Relaxed structures: Cr6CdGe

In Cr6CdGe, a fraction x of the Cd atoms was replaced by Hg. Every composition used one cell of 16 atoms with 2 of these sites, and the atoms and the lattice relaxed.

Cr6HgGe (Pm-3), relaxed in PBEsol (Quantum ESPRESSO):
{"group": "Pm-3", "cell": {"a": 4.64}, "sites": [["Cr", "6g", 0, 0.2756, 0.5], ["Ge", "1b", 0.5, 0.5, 0.5], ["Hg", "1a", 0, 0, 0]]}
